Crystal record: Au2CuPbSe4 (I-42m)

Au2CuPbSe4 was built from Au2CuSnTe4 (I-42m) by replacing Sn by Pb, then replacing Te by Se.

Method
The geometry is from PBEsol (our DFT code, 420 eV cutoff) under symmetry constraints. Values from the hybrid HSE06 (our DFT code) and the machine-learned potential PET-OMat-S follow a separate relaxation.

Computing times, on virtual CPUs of a shared AMD EPYC server
Method | k-points | One run
PBEsol (our DFT code) | 7×7×7 | 2 min on 1 CPU
r2SCAN (VASP) | 7×7×7 | not given
rMS-RPBEl (VASP) | 7×7×7 | not given
HSE06 (our DFT code) | 6×6×6 | 1.7 min on 8 CPUs
PET-OMat-S | n/a | under 1 s on 1 CPU
One run is the wall time to compute the 8-atom cell from scratch, at fixed geometry with those k-points, plus any analysis of its bands, orbitals and charges, which differs between methods.

HSE06 tends to make a metal's bands too wide and its moments too large, so a GGA is often nearer to measurement. The density of states is a broadened average over interpolated bands, and can be 20% or more from the value at the Fermi level itself.

Structure
data_Au2CuPbSe4
_symmetry_space_group_name_H-M 'I-42m'
_symmetry_Int_Tables_number 121
_cell_length_a 5.89
_cell_length_b 5.89
_cell_length_c 11.678
_cell_angle_alpha 90
_cell_angle_beta 90
_cell_angle_gamma 90
loop_
_atom_site_label
_atom_site_fract_x
_atom_site_fract_y
_atom_site_fract_z
Cu1 0 0 0.5
Pb1 0 0 0
Se1 0.2197 0.2197 0.3724
Au1 0 0.5 0.25

Properties
Property | PBEsol | HSE06 | PET-OMat-S
Formation energy (eV/atom) | −0.050 | −0.086 | −0.097
Volume per atom (Å³) | 25.32 | 25.86 | 26.68
Bulk modulus (GPa) | n/a | n/a | 55
Density of states at E_F (states/eV per atom) | 0.59 | 0.42 | n/a
Highest phonon at Γ (cm⁻¹) | 205 | n/a | 185

It has no band gap in PBEsol. It has none in HSE06 either.

Stability
At 0 K, PBEsol finds no imaginary vibration at the zone centre.